Sn3NbS5Se3 (P3m1)

Sn3NbS5Se3 was derived from W3VS5Se3 (P3m1; itself made from WS2 by substitution) by replacing V by Nb, then replacing W by Sn.

Method
Structure relaxed by r2SCAN+D3(BJ) in the program VASP. Relaxed separately: rev-vdW-DF2 (VASP).

Computing times, on virtual CPUs of a shared Intel Xeon server
Method | k-points | One run
r2SCAN+D3(BJ) (VASP) | 12×12×2 | 4 min on 8 CPUs
rev-vdW-DF2 (VASP) | 12×12×2 | 1.8 min on 16 CPUs
r2SCAN (VASP) | 12×12×2 | 32 min on 4 CPUs
One run is the wall time to compute the 12-atom cell from scratch, at fixed geometry with those k-points, plus any analysis of its bands, orbitals and charges, which differs between methods.

A machine-learned potential finds that this structure, once disturbed, distorts and gains at least 179 meV per atom. The formation energy's elemental references include the S8 molecule. The density of states is a broadened average over interpolated bands, and can be 20% or more from the value at the Fermi level itself.

Structure
data_Sn3NbS5Se3
_symmetry_space_group_name_H-M 'P3m1'
_symmetry_Int_Tables_number 156
_cell_length_a 3.571
_cell_length_b 3.571
_cell_length_c 24.8
_cell_angle_alpha 90
_cell_angle_beta 90
_cell_angle_gamma 120
loop_
_atom_site_label
_atom_site_fract_x
_atom_site_fract_y
_atom_site_fract_z
S1 0 0 0.4416
S2 0 0 0.8063
S3 0.3333 0.6667 0.5588
S4 0 0 0.9354
S5 0.3333 0.6667 0.6879
Nb1 0.3333 0.6667 0.3841
Se1 0 0 0.3169
Se2 0.3333 0.6667 0.055
Se3 0.3333 0.6667 0.1951
Sn1 0 0 0.125
Sn2 0 0 0.6233
Sn3 0.3333 0.6667 0.8706

Properties
Formation energy (eV/atom): r2SCAN+D3(BJ) gives −0.422, rev-vdW-DF2 gives −0.375
Volume per atom (Å³): r2SCAN+D3(BJ) gives 22.82, rev-vdW-DF2 gives 22.56
Density of states within 0.4 eV of E_F (states/eV per atom): r2SCAN+D3(BJ) gives 0.30, rev-vdW-DF2 gives 0.45

It has no band gap in r2SCAN+D3(BJ), and the states at the Fermi level are mainly Nb d and Se p.